Tetragonal LiBa4Sb3O from first principles

LiBa4Sb3O was derived from KBa4Sb3O (I4/mcm) by replacing K by Li.

How was it computed?
Structure relaxed by PBE in the program Quantum ESPRESSO. Relaxed separately: the machine-learned potential SevenNet-0.

Computing times, on virtual CPUs of a shared server
Method | k-points | One run
PBE (Quantum ESPRESSO) | 3×3×3 | 5.4 min on 8 CPUs
SevenNet-0 | n/a | under 1 s on 1 CPU
One run is the wall time to compute the 18-atom cell from scratch, at fixed geometry with those k-points, plus any analysis of its bands, orbitals and charges, which differs between methods.

Where are the atoms?
The crystal is tetragonal (I4/mcm). Its primitive cell in POSCAR format:
LiBa4Sb3O
1.0
-4.2695 4.2695 8.575
4.2695 -4.2695 8.575
4.2695 4.2695 -8.575
O Li Sb Ba
2 2 6 8
Direct
0.25 0.75 0.5
0.75 0.25 0.5
0.5 0.5 0
0 0 0
0.8772 0.6228 0.5
0.25 0.25 0
0.3772 0.8772 0.2545
0.6228 0.1228 0.7455
0.1228 0.3772 0.5
0.75 0.75 0
0.8148 0.9913 0.5
0.4913 0.3148 0.5
0.9913 0.4913 0.1765
0.1852 0.0087 0.5
0.6852 0.1852 0.1765
0.0087 0.5087 0.8235
0.3148 0.8148 0.8235
0.5087 0.6852 0.5

What does the calculation predict?
Property | PBE | SevenNet-0
Band gap (eV) | 0.47 | n/a
Formation energy (eV/atom) | −1.308 | −1.320
Volume per atom (Å³) | 34.73 | 34.72

In PBE the gap is indirect; the valence edge is mainly Sb p; the conduction edge is mainly Ba d and Sb p.

What is known of its stability?
At 0 K, SevenNet-0 finds it unstable, with imaginary vibration at the zone centre (down to 38i cm⁻¹).